Relaxed structures: La4N2O3

Films of La4N2O3 with (010) faces were cut to different thicknesses. Each has the bulk's composition, and bare surfaces. Indices refer to the conventional cell of the ordered crystal (C2/m). The in-plane lattice was held at the bulk's, and all atoms relaxed.

La4N2O3 (C2/m), relaxed in r2SCAN+rVV10:
{"group": "C2/m", "cell": {"a": 12.154, "b": 3.683, "c": 9.352, "beta": 124.69}, "sites": [["La", "4i", 0.0809, 0.5, 0.8845], ["La", "4i", 0.2481, 0.5, 0.6638], ["N", "4i", 0.1398, 0.5, 0.3576], ["O", "2a", 0, 0, 0], ["O", "4i", 0.1887, 0, 0.8291]]}

The (010) surface of La4N2O3 (C2/m), 3.7 Å film, relaxed in HSE06:
18
Lattice="10.3156 -0.0346 0 -2.1898 9.1186 0 0 0 14.8331" pbc="T T F"
La 0.476 1.774 6.614
La 6.63 3.604 6.563
La 1.495 5.48 6.563
La 7.65 7.31 6.614
N 8.511 2.187 6.704
N -0.385 6.897 6.704
O 4.063 4.542 6.848
O 2.739 1.061 7.179
O 5.387 8.023 7.179
O 1.324 3.481 7.654
O 6.802 5.603 7.654
O 0 0 7.985
N 5.868 2.32 8.129
N 2.258 6.764 8.129
La 3.587 2.768 8.22
La 4.539 6.316 8.22
La 7.748 0.904 8.27
La 0.378 8.18 8.27

The (010) surface of La4N2O3 (C2/m), 3.7 Å film, relaxed in PBEsol:
18
Lattice="10.2101 0 0 -2.1371 9.0452 0 0 0 14.8331" pbc="T T F"
La 6.55 3.6 6.541
La 1.523 5.445 6.541
La 0.492 1.757 6.57
La 7.581 7.288 6.57
N 8.435 2.202 6.713
N -0.362 6.843 6.713
O 4.036 4.523 6.876
O 2.711 1.06 7.194
O 5.362 7.986 7.194
O 1.325 3.463 7.64
O 6.748 5.582 7.64
O 0 0 7.958
N 5.811 2.32 8.12
N 2.262 6.725 8.12
La 7.696 0.923 8.292
La 3.544 2.765 8.263
La 4.529 6.28 8.263
La 0.377 8.123 8.292

The (010) surface of La4N2O3 (C2/m), 3.7 Å film, relaxed in r2SCAN:
18
Lattice="10.3291 -0.0324 0 -2.1907 9.1305 0 0 0 14.8331" pbc="T T F"
La 0.484 1.78 6.584
La 6.628 3.613 6.555
La 1.511 5.485 6.555
La 7.655 7.318 6.584
N 8.526 2.198 6.706
N -0.388 6.9 6.706
O 4.069 4.549 6.865
O 2.743 1.066 7.168
O 5.396 8.032 7.168
O 1.326 3.483 7.665
O 6.812 5.615 7.665
O 0 0 7.968
N 5.872 2.319 8.127
N 2.267 6.779 8.127
La 3.586 2.769 8.249
La 4.553 6.329 8.249
La 7.77 0.903 8.278
La 0.368 8.195 8.278

The (010) surface of La4N2O3 (C2/m), 3.7 Å film, relaxed in r2SCAN+rVV10:
18
Lattice="10.2851 -0.0338 0 -2.1827 9.0913 0 0 0 14.8331" pbc="T T F"
La 6.587 3.593 6.547
La 1.516 5.465 6.547
La 0.49 1.766 6.564
La 7.613 7.291 6.564
N 8.49 2.179 6.694
N -0.388 6.879 6.694
O 4.051 4.529 6.868
O 2.737 1.061 7.178
O 5.365 7.997 7.178
O 1.314 3.468 7.655
O 6.788 5.59 7.655
O 0 0 7.965
N 5.846 2.316 8.139
N 2.256 6.741 8.139
La 7.75 0.902 8.286
La 3.562 2.762 8.269
La 4.541 6.295 8.269
La 0.353 8.155 8.286

The (010) surface of La4N2O3 (C2/m), 5.5 Å film, relaxed in HSE06:
27
Lattice="10.3156 -0.0346 0 -2.1898 9.1186 0 0 0 16.6662" pbc="T T F"
N 8.421 2.135 6.521
N -0.295 6.949 6.521
La 0.358 2.002 6.603
La 6.714 3.531 6.576
La 1.412 5.552 6.576
La 7.768 7.082 6.603
O 2.416 1.312 6.838
O 4.063 4.542 6.795
O 5.71 7.772 6.838
O 0 0 8.333
La 7.732 0.598 8.333
N 5.995 2.392 8.333
La 3.563 2.823 8.333
O 0.986 3.68 8.333
O 7.14 5.404 8.333
La 4.563 6.261 8.333
N 2.131 6.692 8.333
La 0.393 8.486 8.333
O 2.416 1.312 9.828
O 5.71 7.772 9.828
O 4.063 4.542 9.871
La 0.358 2.002 10.064
N 8.421 2.135 10.145
La 6.714 3.531 10.09
La 1.412 5.552 10.09
N -0.295 6.949 10.145
La 7.768 7.082 10.064

The (010) surface of La4N2O3 (C2/m), 5.5 Å film, relaxed in PBEsol:
27
Lattice="10.2101 0 0 -2.1371 9.0452 0 0 0 16.6662" pbc="T T F"
N 8.321 2.161 6.548
N -0.248 6.884 6.548
La 0.354 1.966 6.605
La 6.644 3.603 6.58
La 1.429 5.442 6.58
La 7.719 7.079 6.605
O 2.409 1.296 6.844
O 4.036 4.523 6.796
O 5.664 7.749 6.844
O 0 0 8.333
La 7.628 0.648 8.333
N 5.943 2.454 8.333
La 3.535 2.797 8.333
O 0.993 3.645 8.333
O 7.08 5.4 8.333
La 4.538 6.248 8.333
N 2.13 6.591 8.333
La 0.445 8.397 8.333
O 2.409 1.296 9.822
O 5.664 7.749 9.822
O 4.036 4.523 9.87
La 0.354 1.966 10.061
N 8.321 2.161 10.118
La 6.644 3.603 10.086
La 1.429 5.442 10.086
N -0.248 6.884 10.118
La 7.719 7.079 10.061

The (010) surface of La4N2O3 (C2/m), 5.5 Å film, relaxed in r2SCAN:
27
Lattice="10.3291 -0.0324 0 -2.1907 9.1305 0 0 0 16.6662" pbc="T T F"
N 8.43 2.16 6.526
N -0.292 6.938 6.526
La 0.354 1.992 6.59
La 6.718 3.573 6.569
La 1.421 5.525 6.569
La 7.784 7.106 6.59
O 2.423 1.302 6.831
O 4.069 4.549 6.786
O 5.715 7.796 6.831
O 0 0 8.333
La 7.729 0.613 8.333
N 6.001 2.422 8.333
La 3.565 2.82 8.333
O 1 3.677 8.333
O 7.138 5.421 8.333
La 4.574 6.278 8.333
N 2.137 6.676 8.333
La 0.409 8.485 8.333
O 2.423 1.302 9.835
O 5.715 7.796 9.835
O 4.069 4.549 9.88
La 0.354 1.992 10.076
N 8.43 2.16 10.141
La 6.718 3.573 10.098
La 1.421 5.525 10.098
N -0.292 6.938 10.141
La 7.784 7.106 10.076

The (010) surface of La4N2O3 (C2/m), 5.5 Å film, relaxed in r2SCAN+rVV10:
27
Lattice="10.2851 -0.0338 0 -2.1827 9.0913 0 0 0 16.6662" pbc="T T F"
N 8.386 2.155 6.528
N -0.284 6.903 6.528
La 0.35 1.974 6.591
La 6.68 3.578 6.567
La 1.422 5.48 6.567
La 7.752 7.084 6.591
O 2.422 1.289 6.829
O 4.051 4.529 6.78
O 5.681 7.768 6.829
O 0 0 8.333
La 7.68 0.618 8.333
N 5.971 2.424 8.333
La 3.548 2.8 8.333
O 0.995 3.651 8.333
O 7.107 5.406 8.333
La 4.555 6.258 8.333
N 2.132 6.634 8.333
La 0.422 8.439 8.333
O 2.422 1.289 9.837
O 5.681 7.768 9.837
O 4.051 4.529 9.887
La 0.35 1.974 10.075
N 8.386 2.155 10.138
La 6.68 3.578 10.099
La 1.422 5.48 10.099
N -0.284 6.903 10.138
La 7.752 7.084 10.075

The (010) surface of La4N2O3 (C2/m), 7.3 Å film, relaxed in HSE06:
36
Lattice="10.3156 -0.0346 0 -2.1898 9.1186 0 0 0 18.4993" pbc="T T F"
La 0.437 1.841 6.604
N 8.517 2.268 6.579
La 6.789 3.769 6.609
La 1.337 5.315 6.609
N -0.392 6.816 6.579
La 7.689 7.242 6.604
O 4.063 4.542 6.828
O 2.675 1.188 6.943
O 5.451 7.896 6.943
O 0 0 8.067
O 1.135 3.394 8.126
O 6.99 5.69 8.126
La 7.645 0.819 8.157
N 6.004 2.556 8.2
La 3.642 2.743 8.212
La 4.483 6.341 8.212
N 2.121 6.528 8.2
La 0.48 8.265 8.157
La 0.421 1.799 10.287
N 8.374 1.951 10.3
La 6.733 3.689 10.342
La 1.393 5.395 10.342
N -0.248 7.133 10.3
La 7.705 7.285 10.287
O 2.928 1.148 10.374
O 4.063 4.542 10.432
O 5.198 7.936 10.374
O 1.388 3.354 11.556
O 6.738 5.73 11.556
O 0 0 11.672
La 7.589 0.739 11.891
N 5.861 2.239 11.92
La 3.626 2.7 11.895
La 4.5 6.383 11.895
N 2.265 6.845 11.92
La 0.536 8.345 11.891

The (010) surface of La4N2O3 (C2/m), 7.3 Å film, relaxed in PBEsol:
36
Lattice="10.2101 0 0 -2.1371 9.0452 0 0 0 18.4993" pbc="T T F"
La 0.44 1.836 6.585
N 8.421 2.284 6.603
La 6.71 3.793 6.621
La 1.363 5.252 6.621
N -0.348 6.761 6.603
La 7.633 7.209 6.585
O 4.036 4.523 6.861
O 2.643 1.206 6.955
O 5.43 7.84 6.955
O 0 0 8.059
O 1.125 3.379 8.149
O 6.948 5.667 8.149
La 7.565 0.826 8.169
N 5.951 2.579 8.229
N 2.122 6.466 8.229
La 0.508 8.219 8.169
La 3.605 2.738 8.266
La 4.468 6.307 8.266
La 0.432 1.784 10.233
La 7.641 7.261 10.233
N 8.295 1.944 10.271
La 6.681 3.696 10.331
La 1.392 5.349 10.331
N -0.222 7.102 10.271
O 2.911 1.144 10.351
O 4.036 4.523 10.441
O 5.162 7.901 10.351
O 1.394 3.317 11.545
O 6.679 5.728 11.545
O 0 0 11.638
La 7.537 0.729 11.878
N 5.825 2.239 11.896
La 3.596 2.687 11.914
La 4.477 6.359 11.914
N 2.248 6.807 11.896
La 0.536 8.316 11.878

The (010) surface of La4N2O3 (C2/m), 7.3 Å film, relaxed in r2SCAN:
36
Lattice="10.3291 -0.0324 0 -2.1907 9.1305 0 0 0 18.4993" pbc="T T F"
La 0.433 1.854 6.59
N 8.525 2.276 6.583
La 6.79 3.781 6.599
La 1.349 5.317 6.599
N -0.386 6.822 6.583
La 7.705 7.244 6.59
O 4.069 4.549 6.83
O 2.664 1.201 6.933
O 5.474 7.897 6.933
O 0 0 8.078
La 7.648 0.806 8.165
N 6.009 2.561 8.2
La 3.643 2.75 8.235
O 1.133 3.41 8.152
O 7.005 5.689 8.152
La 4.495 6.348 8.235
N 2.129 6.537 8.2
La 0.49 8.292 8.165
O 2.936 1.14 10.348
La 0.426 1.799 10.265
N 8.389 1.956 10.3
La 6.75 3.71 10.335
La 1.389 5.388 10.335
N -0.251 7.142 10.3
La 7.712 7.299 10.265
O 5.202 7.959 10.348
O 4.069 4.549 10.421
O 1.405 3.348 11.566
O 6.733 5.75 11.566
O 0 0 11.669
La 7.608 0.736 11.9
N 5.874 2.241 11.916
La 3.636 2.695 11.91
La 4.503 6.403 11.91
N 2.265 6.857 11.916
La 0.53 8.362 11.9

The (010) surface of La4N2O3 (C2/m), 7.3 Å film, relaxed in r2SCAN+rVV10:
36
Lattice="10.2851 -0.0338 0 -2.1827 9.0913 0 0 0 18.4993" pbc="T T F"
La 0.428 1.849 6.585
N 8.48 2.264 6.584
La 6.747 3.768 6.6
La 1.355 5.289 6.6
N -0.378 6.794 6.584
La 7.674 7.209 6.585
O 4.051 4.529 6.833
O 2.651 1.203 6.934
O 5.451 7.855 6.934
O 0 0 8.082
La 7.608 0.795 8.171
N 5.979 2.551 8.211
O 1.121 3.4 8.164
O 6.981 5.657 8.164
N 2.124 6.506 8.211
La 0.495 8.263 8.171
La 3.623 2.741 8.255
La 4.48 6.317 8.255
La 0.429 1.788 10.244
La 7.674 7.269 10.244
O 2.93 1.129 10.335
N 8.358 1.944 10.288
La 6.729 3.7 10.328
La 1.374 5.357 10.328
N -0.255 7.114 10.288
O 5.172 7.929 10.335
O 4.051 4.529 10.418
O 1.4 3.326 11.565
O 6.702 5.731 11.565
O 0 0 11.666
La 7.589 0.727 11.899
N 5.856 2.231 11.915
La 3.623 2.68 11.915
La 4.479 6.378 11.915
N 2.246 6.826 11.915
La 0.513 8.331 11.899
